BaSr3CaZn (I4/mmm)

This crystal was derived from Ba4CaZn (P4/mmm) by replacing 75% of the Ba by Sr in an ordered pattern.

Method
Structure relaxed by r2SCAN in our DFT code. Relaxed separately: PBEsol (our DFT code) and the machine-learned potential PET-OMat-S.

Computing times, on virtual CPUs of a shared AMD EPYC server
Method | k-points | One run
r2SCAN (our DFT code) | 5×5×5 | 84 s on 1 CPU
PBEsol (our DFT code) | 5×5×5 | 65 s on 1 CPU
r2SCAN+SOC (our DFT code) | 5×5×5 | 60 s on 4 CPUs
MS-B86bl (VASP) | 5×5×5 | not given
PET-OMat-S | n/a | under 1 s on 1 CPU
One run is the wall time to compute the 12-atom cell from scratch, at fixed geometry with those k-points, plus any analysis of its bands, orbitals and charges, which differs between methods.

The density of states is a broadened average over interpolated bands, and can be 20% or more from the value at the Fermi level itself.

Structure
{"space_group": "I4/mmm (No. 139)", "abc_angstrom": [5.794, 5.794, 32.956], "angles": [90, 90, 90], "sites": [["Ca", "2a", 0, 0, 0], ["Ca", "2b", 0, 0, 0.5], ["Zn", "4d", 0, 0.5, 0.25], ["Sr", "4e", 0, 0, 0.1942], ["Ba", "4e", 0, 0, 0.3084], ["Sr", "8g", 0, 0.5, 0.0896]]}

Stability
At 0 K, PBEsol finds no imaginary vibration at the zone centre. Its r2SCAN energy of mixing from Ba4CaZn and Sr4CaZn in the P4/mmm structure is −8 meV/atom.

Properties
Property | r2SCAN | PBEsol | PET-OMat-S
Formation energy (eV/atom) | −0.054 | −0.045 | −0.057
Volume per atom (Å³) | 46.10 | 42.75 | 45.55
Bulk modulus (GPa) | 15 | 16 | 14
Density of states within 0.4 eV of E_F (states/eV per atom) | 1.06 | 1.15 | n/a
Shear modulus (GPa) | 9 | 10 | 9
Debye temperature from elasticity (K) | 155 | 165 | 154

It has no band gap in r2SCAN. Local-orbital LDA in the program SIESTA disagrees on the volume per atom, giving 38.47 Å³.